Relaxed structures from a DFT study of Cd on Zr's site in ZrO2 (P21/c)

They can include metastable forms and reference structures, such as a clean host or a free molecule. Learned potentials proposed many of the starting structures, and made any amorphous part.

A periodic cell (CdO96Zr47, charge +1, atomic moments summing to 0.9 μB), relaxed in r2SCAN:
144
Lattice="-4.2916 10.4506 -5.2504 -4.2916 -10.4506 -5.2504 -6.8758 0 10.5295" pbc="T T T"
Cd -7.917 0.15 -8.909
O -8.897 -1.453 -7.696
O -6.832 1.006 -7.15
O -6.945 -4.379 -7.05
Zr -10.382 -0.226 -6.746
Zr -8.136 -2.847 -6.351
Zr -8.127 2.382 -6.344
O -6.388 -1.705 -6.174
O -6.406 3.52 -6.009
O -4.541 -3.964 -5.383
O -4.523 6.445 -5.356
O -9.69 1.243 -5.308
O -4.526 1.259 -5.342
O -9.212 -1.283 -5.104
O -7.348 -3.479 -4.441
O -7.341 1.694 -4.45
O -7.367 6.926 -4.438
Zr -5.621 -2.403 -4.16
Zr -5.62 -7.631 -4.127
Zr -10.783 -2.382 -4.117
Zr -5.64 2.826 -4.131
Zr -5.65 8.035 -4.149
Zr -8.533 -5.008 -3.727
Zr -3.384 -5.032 -3.729
Zr -8.552 0.196 -3.707
Zr -3.376 0.199 -3.703
Zr -8.552 5.419 -3.704
Zr -3.403 5.432 -3.732
O -6.8 -0.89 -3.452
O -6.796 -6.097 -3.448
O -11.964 -0.849 -3.414
O -6.835 4.315 -3.401
O -4.954 -3.886 -2.754
O -10.111 -3.887 -2.723
O -10.118 1.328 -2.702
O -4.949 1.329 -2.729
O -4.978 6.517 -2.743
O -5.149 -9.014 -2.612
O -4.461 -6.551 -2.508
O -4.478 -1.358 -2.514
O -9.649 -1.341 -2.478
O -9.652 3.86 -2.471
O -4.473 3.87 -2.516
O -7.783 -4.357 -1.808
O -2.61 -4.361 -1.838
O -12.972 0.918 -1.817
O -7.765 0.861 -1.805
O -2.615 0.862 -1.8
O -7.797 6.082 -1.785
Zr -6.056 -5.46 -1.518
Zr -11.265 -0.206 -1.473
Zr -6.036 -0.232 -1.522
Zr -6.047 5.002 -1.512
Zr -3.818 -2.853 -1.107
Zr -8.948 -2.819 -1.112
Zr -8.922 2.373 -1.104
Zr -3.809 2.384 -1.099
Zr -8.979 7.598 -1.085
O -12.348 -1.847 -0.856
O -7.245 -6.969 -0.795
O -7.232 -1.752 -0.809
O -2.129 -1.74 -0.821
O -7.222 3.473 -0.795
O -2.066 3.468 -0.833
O -7.269 8.698 -0.779
O -12.436 3.359 -0.65
O -10.535 -3.965 -0.103
O -5.403 -3.976 -0.108
O -10.465 1.3 -0.086
O -5.385 1.257 -0.112
O -10.551 6.466 -0.091
O -5.402 6.488 -0.096
O -10.063 -6.49 0.112
O -4.922 -6.513 0.137
O -10.057 -1.27 0.137
O -4.914 -1.287 0.117
O -4.892 3.952 0.114
O -10.053 3.959 0.162
O -12.534 0.427 0.591
O -8.227 -8.715 0.824
O -8.217 -3.506 0.831
O -3.063 1.735 0.821
O -13.408 -3.371 0.931
O -8.199 1.73 0.851
O -8.234 6.987 0.864
Zr -11.558 -2.537 1.042
Zr -6.48 -7.66 1.121
Zr -6.469 -2.425 1.111
Zr -6.463 2.82 1.113
Zr -11.477 2.864 1.169
Zr -9.364 -5.036 1.533
O -12.562 -0.563 1.52
Zr -9.364 0.195 1.547
Zr -4.249 0.203 1.524
Zr -9.375 5.473 1.572
O -7.676 -0.91 1.825
O -2.534 -0.876 1.808
O -7.654 4.359 1.814
O -7.701 -6.175 1.895
O -12.863 4.185 1.873
O -10.942 -3.926 2.517
O -5.856 -3.93 2.536
O -5.841 1.326 2.513
O -10.984 6.562 2.538
O -10.94 1.362 2.558
O -10.522 -6.579 2.713
O -10.63 -1.367 2.743
O -5.349 -1.383 2.74
O -5.328 3.869 2.735
O -10.482 9.103 2.741
O -10.466 3.888 2.766
O -8.665 -4.411 3.488
O -8.662 0.819 3.48
O -3.553 0.824 3.472
O -8.665 6.05 3.511
Zr -12.105 -5.439 3.747
Zr -6.907 -0.241 3.74
Zr -6.907 4.992 3.715
Zr -6.941 -5.486 3.775
Zr -12.076 -0.133 3.817
Zr -12.077 4.978 3.77
Zr -9.921 -8.001 4.031
Zr -9.847 -2.844 4.169
Zr -9.811 2.381 4.188
Zr -4.678 2.382 4.152
Zr -9.861 7.636 4.177
O -8.121 -1.766 4.443
O -8.078 3.445 4.417
O -11.303 -9.101 5.112
O -6.257 1.258 5.133
O -10.993 9.094 5.313
O -10.892 -6.507 5.375
O -10.926 -1.275 5.395
O -5.793 -1.285 5.368
O -10.918 3.923 5.391
O -9.073 -3.527 6.075
O -9.081 1.732 6.091
Zr -7.36 2.825 6.331
Zr -7.353 -2.415 6.368
Zr -5.117 0.208 6.765
O -8.521 4.382 7.042
O -8.53 -0.899 7.095
O -6.711 1.335 7.729
Zr -7.764 -0.242 9.01

A periodic cell (CdO48Zr23, charge +1, atomic moments summing to 0.9 μB), relaxed in r2SCAN:
72
Lattice="6.0144 -5.2253 -5.2696 6.0144 5.2253 -5.2696 3.4302 0 10.5104" pbc="T T T"
O 8.428 0.783 -6.98
Zr 10.178 -0.261 -6.771
Zr 7.312 2.427 -6.355
O 9.021 -1.848 -5.941
O 10.891 1.26 -5.324
O 6.283 -1.305 -5.157
O 6.178 3.868 -5.224
O 11.434 -1.241 -5.137
O 8.057 1.886 -4.325
Zr 9.907 2.721 -4.255
Zr 10.008 -2.33 -4.125
Zr 6.927 0.189 -3.751
Zr 12.122 0.239 -3.713
Cd 6.605 -5.108 -3.647
O 8.651 -0.965 -3.448
O 5.353 1.266 -2.774
O 10.509 1.331 -2.747
O 5.114 -3.816 -2.611
O 5.859 -1.349 -2.552
O 11.025 -1.3 -2.514
O 5.66 3.741 -2.44
O 7.696 -4.307 -1.823
O 7.676 0.823 -1.825
O 2.526 0.889 -1.826
O 12.855 0.913 -1.825
Zr 4.262 -0.217 -1.549
Zr 9.406 -0.227 -1.525
Zr 14.576 -0.217 -1.541
Zr 6.473 -2.833 -1.139
Zr 6.523 2.358 -1.141
O 8.242 3.507 -0.966
O 3.08 -1.776 -0.822
O 8.223 -1.747 -0.833
O 4.961 1.279 -0.125
O 10.051 1.284 -0.139
O 5.412 -1.267 0.078
O 10.535 -1.254 0.11
O 7.216 -3.461 0.797
O 2.575 1.114 0.806
O 12.368 1.735 0.795
O 7.251 1.768 0.804
Zr 8.944 -2.382 1.069
Zr 8.986 2.834 1.066
O 2.85 -0.119 1.364
Zr 6.066 0.227 1.512
Zr 11.193 0.232 1.52
O 7.755 -0.874 1.805
O 12.872 -0.914 1.85
O 7.82 4.363 1.792
O 9.634 -3.891 2.458
O 9.611 1.361 2.491
O 4.545 1.416 2.553
O 10.073 -1.36 2.713
O 4.769 -1.33 2.658
O 10.136 3.882 2.71
O 6.808 0.867 3.44
Zr 8.52 -0.214 3.736
Zr 3.391 -0.094 3.771
Zr 10.706 -2.812 4.034
Zr 5.597 -2.815 4.143
Zr 5.652 2.417 4.171
O 7.316 -1.712 4.442
O 7.314 3.53 4.451
O 9.249 -3.879 5.075
O 9.21 1.228 5.142
O 4.045 1.282 5.152
O 4.533 -1.246 5.347
O 6.381 1.718 6.056
Zr 8.108 -2.413 6.36
Zr 8.096 2.8 6.359
Zr 5.207 0.199 6.78
O 6.932 -0.888 7.074

A periodic cell (CdO48Zr23, charge +1, net moment 1 μB), relaxed in HSE06:
72
Lattice="6.0144 -5.2253 -5.2696 6.0144 5.2253 -5.2696 3.4302 0 10.5104" pbc="T T T"
O 8.425 0.783 -7.016
Zr 10.164 -0.241 -6.776
Zr 7.32 2.423 -6.353
O 8.993 -1.858 -5.904
O 10.935 1.258 -5.346
O 6.253 -1.278 -5.152
O 6.176 3.875 -5.202
O 11.395 -1.231 -5.109
O 8.094 1.802 -4.394
Zr 9.917 2.693 -4.253
Zr 9.997 -2.315 -4.127
Cd 6.619 -5.06 -3.65
Zr 6.907 0.204 -3.736
Zr 12.137 0.248 -3.709
O 8.627 -0.98 -3.414
O 5.355 1.29 -2.761
O 10.54 1.331 -2.756
O 5.107 -3.802 -2.613
O 5.824 -1.323 -2.532
O 11.002 -1.306 -2.512
O 5.651 3.775 -2.429
O 7.757 -4.183 -1.945
O 7.71 0.898 -1.868
O 12.88 0.959 -1.851
O 2.492 0.947 -1.841
Zr 4.185 -0.199 -1.497
Zr 9.398 -0.213 -1.535
Zr 14.576 -0.209 -1.531
Zr 6.47 -2.819 -1.151
Zr 6.52 2.372 -1.141
O 3.101 -1.842 -0.866
O 8.193 3.588 -0.908
O 8.176 -1.665 -0.791
O 10.067 1.309 -0.151
O 4.989 1.324 -0.125
O 5.379 -1.251 0.109
O 10.51 -1.235 0.109
O 2.9 0.383 0.6
O 7.257 -3.509 0.733
O 7.281 1.739 0.77
O 12.389 1.731 0.784
Zr 8.925 -2.354 1.056
Zr 8.979 2.852 1.076
O 2.86 -0.572 1.488
Zr 6.073 0.239 1.51
Zr 11.197 0.251 1.514
O 7.718 -0.9 1.847
O 7.793 4.333 1.848
O 12.852 -0.926 1.873
O 9.62 -3.859 2.445
O 4.518 1.394 2.512
O 9.624 1.384 2.482
O 4.817 -1.325 2.728
O 10.038 -1.315 2.702
O 10.116 3.912 2.737
O 6.819 0.928 3.406
Zr 8.498 -0.187 3.74
Zr 3.379 -0.093 3.783
Zr 10.671 -2.749 4
Zr 5.614 -2.798 4.152
Zr 5.653 2.432 4.172
O 7.305 -1.664 4.487
O 7.291 3.576 4.489
O 9.304 -3.854 5.081
O 9.204 1.248 5.144
O 4.055 1.307 5.129
O 4.505 -1.231 5.377
O 6.388 1.715 6.032
Zr 8.085 -2.368 6.386
Zr 8.088 2.813 6.366
Zr 5.193 0.232 6.787
O 6.899 -0.868 7.111

A periodic cell (CdO48Zr23), relaxed in HSE06:
72
Lattice="6.0144 -5.2253 -5.2696 6.0144 5.2253 -5.2696 3.4302 0 10.5104" pbc="T T T"
O 8.476 0.795 -7.064
Zr 10.226 -0.24 -6.783
Zr 7.33 2.391 -6.391
O 8.986 -1.894 -5.91
O 10.939 1.254 -5.4
O 6.148 3.821 -5.291
O 6.298 -1.305 -5.163
O 11.368 -1.269 -5.122
O 8.072 1.784 -4.476
Zr 9.831 2.822 -4.213
Zr 9.881 -2.348 -4.064
Zr 6.919 0.231 -3.772
Zr 12.088 0.249 -3.782
O 8.707 -0.763 -3.493
O 7.938 -3.241 -3.129
O 5.332 1.312 -2.772
O 10.538 1.359 -2.778
O 5.243 -3.866 -2.663
O 5.802 -1.297 -2.557
O 10.961 -1.335 -2.521
O 5.694 3.796 -2.458
O 7.935 -4.103 -1.943
O 7.682 0.941 -1.875
O 12.893 0.933 -1.921
O 2.469 0.868 -1.787
Zr 4.212 -0.212 -1.556
Zr 9.385 -0.173 -1.558
Zr 14.567 -0.242 -1.585
Zr 6.446 -2.784 -1.208
Zr 6.456 2.384 -1.125
O 3.061 -1.767 -0.856
O 8.169 -1.641 -0.835
O 8.169 3.593 -0.836
O 10.092 1.286 -0.161
O 4.883 1.272 -0.114
O 5.397 -1.28 0.057
O 10.514 -1.27 0.087
O 7.287 -3.572 0.636
O 7.266 1.709 0.746
O 12.453 1.665 0.761
Zr 8.936 -2.395 0.996
Zr 8.964 2.841 1.049
Cd 0.867 0.025 1.445
Zr 6.08 0.21 1.479
Zr 11.211 0.216 1.496
O 2.821 -0.851 1.801
O 7.758 -0.925 1.805
O 7.753 4.294 1.829
O 12.852 -0.965 1.877
O 9.633 -3.884 2.399
O 4.565 1.345 2.491
O 9.639 1.348 2.457
O 5.07 -1.353 2.748
O 10.066 -1.348 2.68
O 10.106 3.882 2.674
O 6.857 0.91 3.39
Zr 3.516 -0.292 3.675
Zr 8.515 -0.219 3.709
Zr 10.683 -2.778 3.985
Zr 5.684 -2.855 4.143
Zr 5.642 2.391 4.153
O 7.376 -1.726 4.467
O 7.257 3.578 4.479
O 9.306 -3.897 5.032
O 4.099 1.24 5.093
O 9.198 1.217 5.112
O 4.546 -1.297 5.341
O 6.397 1.699 6.039
Zr 8.084 2.827 6.345
Zr 8.163 -2.434 6.362
Zr 5.204 0.194 6.753
O 6.908 -0.912 7.064

A periodic cell (CdO48Zr23, charge -2), relaxed in HSE06:
72
Lattice="6.0144 -5.2253 -5.2696 6.0144 5.2253 -5.2696 3.4302 0 10.5104" pbc="T T T"
O 8.506 0.858 -7.087
Zr 10.285 -0.203 -6.826
Zr 7.365 -2.846 -6.354
Zr 7.336 2.407 -6.368
O 9.088 -1.709 -6.112
O 10.948 1.244 -5.366
O 6.179 3.875 -5.255
O 6.251 -1.256 -5.148
O 11.412 -1.268 -5.144
O 8.116 -3.37 -4.506
O 8.095 1.745 -4.466
Zr 9.798 -2.39 -4.199
Zr 9.844 2.836 -4.164
Zr 6.918 0.221 -3.749
Zr 12.064 0.22 -3.743
O 8.662 -0.839 -3.451
O 5.346 1.301 -2.779
O 10.495 1.35 -2.751
O 5.239 -3.821 -2.674
O 5.852 -1.341 -2.523
O 10.96 -1.331 -2.513
O 5.719 3.779 -2.477
O 2.538 0.867 -1.841
O 7.671 0.885 -1.832
O 12.811 0.868 -1.836
O 7.722 -4.32 -1.672
Zr 4.256 -0.242 -1.55
Zr 9.393 -0.216 -1.539
Zr 14.562 -0.211 -1.549
Zr 6.493 -2.865 -1.116
Zr 6.468 2.388 -1.113
O 3.067 -1.748 -0.823
O 8.215 -1.716 -0.807
O 8.207 3.47 -0.813
O 4.921 1.258 -0.14
O 10.066 1.273 -0.132
O 5.391 -1.267 0.105
O 10.536 -1.26 0.111
O 7.238 1.733 0.81
O 12.383 1.747 0.796
O 7.219 -3.446 0.859
Zr 8.969 -2.394 1.087
Zr 8.961 2.838 1.079
Cd 0.921 0.155 1.513
Zr 6.051 0.213 1.527
Zr 11.211 0.227 1.519
O 7.798 -0.859 1.806
O 12.92 -0.866 1.772
O 7.782 4.355 1.805
O 2.782 -0.923 1.864
O 9.664 -3.896 2.457
O 4.503 1.353 2.494
O 9.628 1.355 2.492
O 10.096 -1.349 2.734
O 10.119 3.883 2.699
O 5.054 -1.349 2.761
O 6.823 0.891 3.426
Zr 3.367 -0.224 3.715
Zr 8.537 -0.228 3.722
Zr 5.622 2.396 4.143
Zr 5.643 -2.828 4.154
O 7.343 -1.714 4.446
O 7.3 3.516 4.431
O 9.12 -3.875 5.008
O 9.205 1.249 5.118
O 4.08 1.278 5.134
O 4.515 -1.265 5.363
O 6.4 1.726 6.045
Zr 8.114 2.85 6.334
Zr 8.151 -2.438 6.354
Zr 5.214 0.215 6.765
O 6.935 -0.899 7.064

A periodic cell (CdO48Zr23, charge -1, net moment 1 μB), relaxed in HSE06:
72
Lattice="6.0144 -5.2253 -5.2696 6.0144 5.2253 -5.2696 3.4302 0 10.5104" pbc="T T T"
O 8.526 0.879 -7.094
Zr 10.278 -0.21 -6.817
Zr 7.332 2.412 -6.376
Zr 7.35 -2.836 -6.348
O 9.084 -1.715 -6.102
O 10.916 1.27 -5.358
O 6.174 3.879 -5.264
O 11.408 -1.267 -5.154
O 6.246 -1.254 -5.15
O 8.096 -3.368 -4.466
O 8.073 1.773 -4.455
Zr 9.79 -2.394 -4.192
Zr 9.807 2.834 -4.153
Zr 6.91 0.231 -3.752
Zr 12.05 0.196 -3.759
O 8.661 -0.823 -3.466
O 5.338 1.319 -2.778
O 10.496 1.346 -2.757
O 5.325 -3.812 -2.662
O 5.824 -1.304 -2.526
O 10.958 -1.334 -2.523
O 5.731 3.793 -2.478
O 12.841 0.903 -1.903
O 2.521 0.882 -1.837
O 7.667 0.889 -1.839
Zr 4.226 -0.207 -1.552
Zr 9.383 -0.214 -1.551
Zr 14.565 -0.211 -1.57
O 7.672 -4.374 -1.524
Zr 6.393 -2.762 -1.098
Zr 6.475 2.393 -1.119
O 3.056 -1.724 -0.798
O 8.195 -1.722 -0.839
O 8.237 3.463 -0.815
O 4.923 1.263 -0.136
O 10.085 1.257 -0.134
O 5.38 -1.272 0.111
O 10.523 -1.279 0.107
O 7.282 -3.552 0.709
O 7.249 1.718 0.797
O 12.413 1.717 0.782
Zr 8.987 -2.395 1.064
Zr 8.964 2.827 1.081
Cd 0.91 0.134 1.497
Zr 6.063 0.227 1.52
Zr 11.215 0.22 1.521
O 7.772 -0.916 1.803
O 12.925 -0.868 1.789
O 7.769 4.325 1.801
O 2.765 -0.886 1.918
O 9.661 -3.888 2.442
O 4.499 1.338 2.501
O 9.633 1.346 2.487
O 10.097 -1.346 2.73
O 10.116 3.884 2.694
O 5.054 -1.365 2.763
O 6.83 0.894 3.406
Zr 3.486 -0.291 3.744
Zr 8.538 -0.233 3.717
Zr 5.632 2.399 4.136
Zr 5.662 -2.859 4.156
O 7.289 3.54 4.434
O 7.339 -1.705 4.458
O 9.117 -3.874 5.001
O 4.086 1.256 5.118
O 9.205 1.251 5.109
O 4.544 -1.286 5.366
O 6.397 1.726 6.036
Zr 8.149 -2.427 6.341
Zr 8.109 2.853 6.33
Zr 5.217 0.218 6.767
O 6.921 -0.904 7.076

A periodic cell (CdO48Zr23, charge +2), relaxed in HSE06:
72
Lattice="6.0144 -5.2253 -5.2696 6.0144 5.2253 -5.2696 3.4302 0 10.5104" pbc="T T T"
O 8.504 0.827 -7.094
Zr 10.215 -0.258 -6.805
Zr 7.319 2.377 -6.389
O 9.017 -1.851 -5.908
O 10.845 1.27 -5.317
O 6.13 3.788 -5.295
O 6.287 -1.318 -5.154
O 11.446 -1.231 -5.172
O 8.061 1.725 -4.444
Zr 10.069 -2.352 -4.173
Zr 9.734 2.84 -4.139
Zr 6.866 0.199 -3.762
Zr 12.102 0.258 -3.754
O 8.637 -0.986 -3.412
O 8.04 -3.051 -3.345
O 5.344 1.278 -2.783
O 10.507 1.333 -2.739
O 5.337 -3.896 -2.601
O 5.769 -1.329 -2.535
O 11.003 -1.315 -2.547
O 5.689 3.767 -2.481
O 8.068 -3.461 -2.15
O 12.935 0.989 -1.968
O 7.713 0.89 -1.883
O 2.487 0.896 -1.8
Zr 14.571 -0.256 -1.58
Zr 4.174 -0.202 -1.555
Zr 9.419 -0.194 -1.549
Zr 6.517 2.375 -1.168
Zr 6.234 -2.75 -1.046
O 8.117 -1.708 -0.867
O 3.026 -1.744 -0.781
O 8.191 3.608 -0.84
O 4.925 1.293 -0.141
O 10.108 1.262 -0.138
O 5.33 -1.266 0.111
O 10.465 -1.303 0.071
O 7.318 -3.675 0.515
O 12.488 1.618 0.746
O 7.273 1.71 0.728
Zr 8.948 -2.448 1.012
Zr 8.968 2.834 1.067
Cd 0.795 -0.003 1.446
Zr 6.11 0.219 1.486
Zr 11.202 0.206 1.499
O 7.737 -0.986 1.774
O 12.832 -0.999 1.895
O 2.733 -0.762 1.882
O 7.752 4.274 1.852
O 9.643 -3.891 2.402
O 9.638 1.335 2.466
O 4.585 1.352 2.471
O 10.057 -1.351 2.685
O 10.107 3.876 2.686
O 5.023 -1.367 2.765
O 6.866 0.904 3.366
Zr 3.561 -0.294 3.712
Zr 8.514 -0.231 3.712
Zr 10.702 -2.768 3.995
Zr 5.66 2.389 4.142
Zr 5.683 -2.872 4.163
O 7.361 -1.713 4.497
O 7.228 3.607 4.501
O 9.346 -3.907 5.058
O 4.076 1.237 5.072
O 9.196 1.19 5.108
O 4.553 -1.303 5.356
O 6.396 1.664 6.006
Zr 8.072 2.805 6.34
Zr 8.15 -2.442 6.36
Zr 5.208 0.179 6.76
O 6.888 -0.947 7.099

A periodic cell (CdO48Zr23, charge +2), relaxed in DD-RSH-CAM:
72
Lattice="6.0144 -5.2253 -5.2696 6.0144 5.2253 -5.2696 3.4302 0 10.5104" pbc="T T T"
O 8.518 0.839 -7.108
Zr 10.213 -0.252 -6.805
Zr 7.319 2.374 -6.391
O 9.01 -1.85 -5.897
O 10.855 1.283 -5.319
O 6.112 3.775 -5.293
O 11.439 -1.225 -5.169
O 6.277 -1.326 -5.147
O 8.065 1.717 -4.461
Zr 10.08 -2.341 -4.178
Zr 9.727 2.834 -4.14
Zr 6.868 0.196 -3.77
Zr 12.107 0.258 -3.755
O 8.636 -0.988 -3.408
O 8.045 -3.027 -3.335
O 5.353 1.275 -2.794
O 10.522 1.33 -2.743
O 5.361 -3.894 -2.596
O 5.761 -1.326 -2.526
O 10.99 -1.316 -2.544
O 5.675 3.756 -2.47
O 8.063 -3.438 -2.173
O 12.939 0.988 -1.975
O 7.72 0.895 -1.903
O 2.494 0.909 -1.817
Zr 14.561 -0.261 -1.581
Zr 4.17 -0.201 -1.558
Zr 9.413 -0.2 -1.551
Zr 6.526 2.367 -1.17
Zr 6.232 -2.731 -1.035
O 3.013 -1.727 -0.764
O 8.111 -1.689 -0.847
O 8.194 3.602 -0.825
O 4.934 1.3 -0.152
O 10.126 1.256 -0.145
O 5.318 -1.264 0.118
O 10.458 -1.303 0.077
O 7.315 -3.665 0.511
O 12.501 1.61 0.737
O 7.282 1.697 0.717
Zr 8.942 -2.439 1.007
Zr 8.964 2.832 1.071
Cd 0.787 -0.024 1.449
Zr 6.115 0.221 1.486
Zr 11.208 0.207 1.502
O 7.732 -0.989 1.792
O 12.833 -1.001 1.902
O 2.726 -0.779 1.911
O 7.748 4.269 1.859
O 9.655 -3.883 2.391
O 4.584 1.348 2.457
O 9.652 1.339 2.458
O 10.049 -1.344 2.69
O 10.097 3.883 2.693
O 5.018 -1.371 2.776
O 6.867 0.91 3.354
Zr 3.571 -0.31 3.723
Zr 8.509 -0.234 3.711
Zr 10.698 -2.764 3.983
Zr 5.654 2.388 4.14
Zr 5.696 -2.88 4.163
O 7.358 -1.708 4.512
O 7.22 3.605 4.504
O 9.363 -3.913 5.05
O 4.082 1.231 5.062
O 9.207 1.185 5.1
O 4.547 -1.316 5.362
O 6.397 1.654 5.993
Zr 8.055 2.8 6.34
Zr 8.148 -2.436 6.361
Zr 5.204 0.18 6.757
O 6.879 -0.955 7.113

A periodic cell (CdO48Zr23, charge +1, net moment 1 μB), relaxed in DD-RSH-CAM:
72
Lattice="6.0144 -5.2253 -5.2696 6.0144 5.2253 -5.2696 3.4302 0 10.5104" pbc="T T T"
O 8.438 0.794 -7.037
Zr 10.17 -0.239 -6.783
Zr 7.322 2.421 -6.353
O 8.984 -1.845 -5.89
O 10.946 1.269 -5.353
O 6.162 3.863 -5.203
O 6.24 -1.284 -5.145
O 11.383 -1.224 -5.099
O 8.102 1.782 -4.417
Zr 9.915 2.69 -4.257
Zr 9.999 -2.305 -4.124
Cd 6.622 -5.067 -3.655
Zr 6.907 0.201 -3.735
Zr 12.142 0.255 -3.712
O 8.623 -0.985 -3.399
O 5.366 1.291 -2.772
O 10.554 1.331 -2.764
O 5.122 -3.807 -2.621
O 5.812 -1.322 -2.52
O 10.99 -1.303 -2.502
O 5.644 3.774 -2.422
O 7.769 -4.173 -1.955
O 7.717 0.913 -1.884
O 12.893 0.975 -1.87
O 2.501 0.956 -1.843
Zr 4.183 -0.201 -1.495
Zr 9.388 -0.211 -1.532
Zr 14.571 -0.215 -1.526
Zr 6.479 -2.821 -1.158
Zr 6.521 2.37 -1.145
O 8.186 3.597 -0.894
O 3.091 -1.831 -0.849
O 8.164 -1.65 -0.777
O 10.079 1.311 -0.16
O 4.996 1.329 -0.132
O 5.362 -1.251 0.118
O 10.496 -1.237 0.116
O 2.909 0.359 0.617
O 7.271 -3.524 0.716
O 7.291 1.728 0.75
O 12.402 1.718 0.77
Zr 8.918 -2.351 1.054
Zr 8.977 2.851 1.078
O 2.835 -0.586 1.492
Zr 6.076 0.243 1.504
Zr 11.203 0.252 1.508
O 7.705 -0.916 1.865
O 12.841 -0.94 1.89
O 7.781 4.319 1.865
O 9.64 -3.854 2.431
O 4.529 1.393 2.5
O 9.641 1.385 2.471
O 4.803 -1.325 2.741
O 10.022 -1.311 2.71
O 10.105 3.918 2.745
O 6.83 0.945 3.385
Zr 8.488 -0.19 3.743
Zr 3.376 -0.089 3.787
Zr 10.674 -2.747 3.996
Zr 5.615 -2.799 4.153
Zr 5.656 2.43 4.169
O 7.291 -1.649 4.508
O 7.274 3.592 4.508
O 9.32 -3.858 5.068
O 9.216 1.241 5.132
O 4.071 1.309 5.12
O 4.49 -1.229 5.392
O 6.399 1.702 6.019
Zr 8.083 -2.368 6.393
Zr 8.085 2.817 6.368
Zr 5.2 0.228 6.792
O 6.894 -0.879 7.129

A periodic cell (CdO48Zr23), relaxed in DD-RSH-CAM:
72
Lattice="6.0144 -5.2253 -5.2696 6.0144 5.2253 -5.2696 3.4302 0 10.5104" pbc="T T T"
O 8.496 0.823 -7.095
Zr 10.222 -0.241 -6.782
Zr 7.333 2.39 -6.392
O 8.978 -1.882 -5.895
O 10.954 1.257 -5.409
O 6.13 3.812 -5.281
O 6.279 -1.306 -5.156
O 11.356 -1.264 -5.11
O 8.091 1.754 -4.507
Zr 9.825 2.823 -4.21
Zr 9.877 -2.342 -4.058
Zr 6.924 0.232 -3.774
Zr 12.096 0.253 -3.785
O 8.698 -0.773 -3.468
O 7.956 -3.266 -3.155
O 5.349 1.307 -2.785
O 10.556 1.357 -2.791
O 5.26 -3.864 -2.668
O 5.794 -1.3 -2.547
O 10.945 -1.334 -2.509
O 5.672 3.789 -2.445
O 7.952 -4.076 -1.955
O 7.695 0.963 -1.898
O 12.91 0.956 -1.946
O 2.487 0.892 -1.813
Zr 4.212 -0.215 -1.557
Zr 9.379 -0.172 -1.555
Zr 14.56 -0.245 -1.581
Zr 6.447 -2.787 -1.205
Zr 6.462 2.38 -1.126
O 3.043 -1.738 -0.828
O 8.153 -1.625 -0.819
O 8.159 3.601 -0.809
O 10.111 1.287 -0.174
O 4.901 1.271 -0.127
O 5.381 -1.284 0.069
O 10.496 -1.272 0.099
O 7.301 -3.589 0.613
O 12.47 1.645 0.734
O 7.281 1.687 0.724
Zr 8.93 -2.391 0.997
Zr 8.96 2.842 1.052
Cd 0.857 0.021 1.452
Zr 6.082 0.212 1.478
Zr 11.218 0.218 1.492
O 2.793 -0.888 1.84
O 7.742 -0.945 1.827
O 12.837 -0.986 1.898
O 7.739 4.274 1.853
O 9.65 -3.88 2.386
O 9.657 1.347 2.444
O 4.577 1.342 2.48
O 10.051 -1.343 2.692
O 10.09 3.887 2.686
O 5.055 -1.346 2.764
O 6.873 0.933 3.363
Zr 3.503 -0.291 3.682
Zr 8.507 -0.22 3.71
Zr 10.688 -2.774 3.978
Zr 5.688 -2.853 4.138
Zr 5.646 2.388 4.149
O 7.359 -1.702 4.49
O 7.239 3.598 4.503
O 9.32 -3.895 5.015
O 4.116 1.243 5.083
O 9.216 1.215 5.097
O 4.529 -1.296 5.354
O 6.414 1.673 6.01
Zr 8.074 2.824 6.347
Zr 8.16 -2.431 6.362
Zr 5.208 0.195 6.753
O 6.897 -0.932 7.087

A periodic cell (CdO48Zr23, charge -1, net moment 1 μB), relaxed in DD-RSH-CAM:
72
Lattice="6.0144 -5.2253 -5.2696 6.0144 5.2253 -5.2696 3.4302 0 10.5104" pbc="T T T"
O 8.543 0.904 -7.123
Zr 10.272 -0.209 -6.818
Zr 7.335 2.408 -6.38
Zr 7.355 -2.836 -6.346
O 9.067 -1.68 -6.072
O 10.926 1.273 -5.369
O 6.156 3.864 -5.261
O 6.234 -1.264 -5.126
O 11.399 -1.258 -5.143
O 8.129 -3.401 -4.501
O 8.091 1.74 -4.485
Zr 9.791 -2.384 -4.193
Zr 9.799 2.828 -4.155
Zr 6.912 0.231 -3.751
Zr 12.06 0.206 -3.757
O 8.637 -0.858 -3.429
O 5.352 1.318 -2.793
O 10.511 1.343 -2.766
O 5.355 -3.81 -2.662
O 5.805 -1.294 -2.507
O 10.939 -1.336 -2.507
O 5.717 3.797 -2.469
O 2.538 0.911 -1.865
O 7.688 0.923 -1.865
O 12.851 0.914 -1.911
O 7.744 -4.297 -1.584
Zr 14.558 -0.217 -1.564
Zr 4.218 -0.206 -1.549
Zr 9.379 -0.218 -1.544
Zr 6.385 -2.747 -1.085
Zr 6.483 2.395 -1.121
O 3.037 -1.7 -0.776
O 8.166 -1.684 -0.796
O 8.218 3.502 -0.781
O 4.944 1.27 -0.152
O 10.102 1.259 -0.142
O 5.366 -1.275 0.123
O 10.502 -1.284 0.122
O 7.276 -3.551 0.713
O 7.268 1.701 0.774
O 12.431 1.693 0.761
Zr 8.967 -2.396 1.073
Zr 8.961 2.832 1.086
Cd 0.915 0.125 1.472
Zr 6.076 0.233 1.52
Zr 11.216 0.221 1.52
O 7.764 -0.924 1.833
O 12.91 -0.889 1.812
O 7.755 4.306 1.832
O 2.745 -0.93 1.946
O 9.671 -3.892 2.431
O 4.522 1.332 2.484
O 9.649 1.347 2.477
O 10.102 3.888 2.703
O 5.048 -1.362 2.78
O 10.083 -1.341 2.752
O 6.844 0.914 3.388
Zr 3.503 -0.308 3.741
Zr 8.532 -0.235 3.726
Zr 5.633 2.398 4.134
Zr 5.672 -2.863 4.16
O 7.331 -1.691 4.484
O 7.269 3.556 4.46
O 9.133 -3.873 4.995
O 9.221 1.246 5.098
O 4.096 1.251 5.105
O 4.534 -1.29 5.376
O 6.408 1.705 6.013
Zr 8.098 2.852 6.332
Zr 8.145 -2.428 6.35
Zr 5.218 0.221 6.766
O 6.907 -0.921 7.098
